Relaxed structures: TaWS3Se

In TaWS3Se, one Se atom in 4 was replaced by P, As or Sb. All runs used one cell of 24 atoms, in which the atoms and the lattice relaxed.

P substituting for Se in TaWS3Se (P3m1), 1 in 4, relaxed in PBE+D3(BJ) (VASP):
{"group": "P3m1", "cell": {"a": 6.521, "c": 12.07}, "sites": [["P", "1a", 0, 0, 0.8743], ["S", "1a", 0, 0, 0.6161], ["S", "1c", "2/3", "1/3", 0.121], ["S", "1c", "2/3", "1/3", 0.3809], ["S", "3d", 0.1656, 0.3312, 0.1199], ["S", "3d", 0.1667, 0.3335, 0.3823], ["S", "3d", 0.501, 0.002, 0.6199], ["Se", "3d", 0.0006, 0.5003, 0.8855], ["Ta", "1a", 0, 0, 0.2523], ["Ta", "3d", 0.0024, 0.5012, 0.2509], ["W", "1c", "2/3", "1/3", 0.745], ["W", "3d", 0.1642, 0.3283, 0.7448]]}

As substituting for Se in TaWS3Se (P3m1), 1 in 4, relaxed in PBE+D3(BJ) (VASP):
{"group": "P3m1", "cell": {"a": 6.525, "c": 12.103}, "sites": [["As", "1a", 0, 0, 0.8882], ["S", "1a", 0, 0, 0.6164], ["S", "1c", "2/3", "1/3", 0.1218], ["S", "1c", "2/3", "1/3", 0.3817], ["S", "3d", 0.1657, 0.3314, 0.1213], ["S", "3d", 0.1669, 0.3338, 0.3827], ["S", "3d", 0.5004, 0.0009, 0.6181], ["Se", "3d", 0.0005, 0.5002, 0.8829], ["Ta", "1a", 0, 0, 0.2531], ["Ta", "3d", 0.0013, 0.5006, 0.2516], ["W", "1c", "2/3", "1/3", 0.7423], ["W", "3d", 0.1646, 0.3293, 0.7423]]}

Sb substituting for Se in TaWS3Se (P3m1), 1 in 4, relaxed in PBE+D3(BJ) (VASP):
{"group": "P3m1", "cell": {"a": 6.522, "c": 12.225}, "sites": [["S", "1a", 0, 0, 0.6147], ["S", "1c", "2/3", "1/3", 0.1231], ["S", "1c", "2/3", "1/3", 0.3826], ["S", "3d", 0.0007, 0.5004, 0.6153], ["S", "3d", 0.1659, 0.3318, 0.1246], ["S", "3d", 0.1673, 0.3346, 0.3828], ["Sb", "1a", 0, 0, 0.9092], ["Se", "3d", 0.5003, 0.0006, 0.8783], ["Ta", "1a", 0, 0, 0.2553], ["Ta", "3d", 0.5007, 0.0014, 0.253], ["W", "1c", "2/3", "1/3", 0.7387], ["W", "3d", 0.1648, 0.3296, 0.7382]]}
